Relaxed structures: Ni3In2S2

In Ni3In2S2, every In atom was replaced by Sn or Pb. Each began in the structure of Ni3In2S2, and the atoms and the lattice relaxed within its symmetry.

Ni3In2S2 (R-3m), relaxed in LDA (our DFT code):
{"group": "R-3m", "cell": {"a": 5.262, "c": 13.233}, "sites": [["In", "3a", 0, 0, 0], ["In", "3b", 0, 0, 0.5], ["Ni", "9d", 0, 0.5, 0.5], ["S", "6c", 0, 0, 0.2792]]}

Ni3Sn2S2 (R-3m), relaxed in PBE (VASP):
{"group": "R-3m", "cell": {"a": 5.555, "c": 13.22}, "sites": [["Ni", "9d", 0, 0.5, 0.5], ["S", "6c", 0, 0, 0.2788], ["Sn", "3a", 0, 0, 0], ["Sn", "3b", 0, 0, 0.5]]}

Ni3Sn2S2 (R-3m), relaxed in LDA (our DFT code):
{"group": "R-3m", "cell": {"a": 5.37, "c": 12.896}, "sites": [["Ni", "9d", 0, 0.5, 0.5], ["S", "6c", 0, 0, 0.2815], ["Sn", "3a", 0, 0, 0], ["Sn", "3b", 0, 0, 0.5]]}

Ni3Sn2S2 (R-3m), relaxed in r2SCAN (our DFT code):
{"group": "R-3m", "cell": {"a": 5.504, "c": 13.039}, "sites": [["Ni", "9d", 0, 0.5, 0.5], ["S", "6c", 0, 0, 0.2796], ["Sn", "3a", 0, 0, 0], ["Sn", "3b", 0, 0, 0.5]]}

Ni3Pb2S2 (R-3m), relaxed in PBE (VASP):
{"group": "R-3m", "cell": {"a": 5.69, "c": 13.772}, "sites": [["Ni", "9d", 0, 0.5, 0.5], ["Pb", "3a", 0, 0, 0], ["Pb", "3b", 0, 0, 0.5], ["S", "6c", 0, 0, 0.2711]]}

Ni3Pb2S2 (R-3m), relaxed in LDA (our DFT code):
{"group": "R-3m", "cell": {"a": 5.5, "c": 13.333}, "sites": [["Ni", "9d", 0, 0.5, 0.5], ["Pb", "3a", 0, 0, 0], ["Pb", "3b", 0, 0, 0.5], ["S", "6c", 0, 0, 0.2745]]}
